Crystal record: AgTlTe (P-6m2)

AgTlTe was built from AgTlTe (Pnma) by relaxing it anew from a structure of space group P-6m2.

How was it computed?
The geometry is from r2SCAN (our DFT code, 500 eV cutoff) under symmetry constraints. Single-point runs followed with the hybrid HSE06 (our DFT code). Values from PBEsol (our DFT code) and the machine-learned potential MACE-MPA-0 follow a separate relaxation.

Computing times, on virtual CPUs of a shared Intel Xeon server
Method | k-points | One run
r2SCAN (our DFT code) | 7×7×6 | 69 s on 1 CPU
r2SCAN (VASP) | 7×7×6 | not given
PBEsol (our DFT code) | 7×7×6 | 16 s on 1 CPU
r2SCAN+SOC (our DFT code) | 7×7×6 | 3.1 min on 1 CPU
HSE06 (our DFT code) | 3×3×3 | 42 s on 1 CPU
M06-SX (VASP) | 3×3×3 | not given
MACE-MPA-0 | n/a | under 1 s on 1 CPU
One run is the wall time to compute the 3-atom cell from scratch, at fixed geometry with those k-points, plus any analysis of its bands, orbitals and charges, which differs between methods. Semilocal runs correct the energies, forces and stresses of HSE06 (our DFT code) and M06-SX (VASP) for a coarse k-mesh, and a single run's time leaves them out.

Spin-orbit coupling is left out of the properties listed below, though the crystal holds Te and Tl. The HSE06 k-mesh is coarse, which can put its gap about 0.1 eV off.

Where are the atoms?
data_AgTlTe
_symmetry_space_group_name_H-M 'P-6m2'
_symmetry_Int_Tables_number 187
_cell_length_a 4.761
_cell_length_b 4.761
_cell_length_c 4.735
_cell_angle_alpha 90
_cell_angle_beta 90
_cell_angle_gamma 120
loop_
_atom_site_label
_atom_site_fract_x
_atom_site_fract_y
_atom_site_fract_z
Ag1 0.3333 0.6667 0.5
Te1 0.6667 0.3333 0.5
Tl1 0 0 0

What does the calculation predict?
Property | r2SCAN | HSE06 | PBEsol | MACE-MPA-0
Band gap (eV) | 0.03 | 0.15 | 0.00 | n/a
Formation energy (eV/atom) | −0.236 | n/a | −0.125 | −0.226
Volume per atom (Å³) | 30.98 | n/a | 28.95 | 31.89
Bulk modulus (GPa) | n/a | n/a | 36 | 28
Shear modulus (GPa) | n/a | n/a | 12 | 9
Debye temperature from elasticity (K) | n/a | n/a | 129 | 114
Highest TO phonon at Γ (cm⁻¹) | 143 | n/a | 156 | 138

What is known of its stability?
At 0 K, r2SCAN finds no imaginary vibration at the zone centre. In r2SCAN another structure, of space group Pnma, lies 27 meV/atom lower.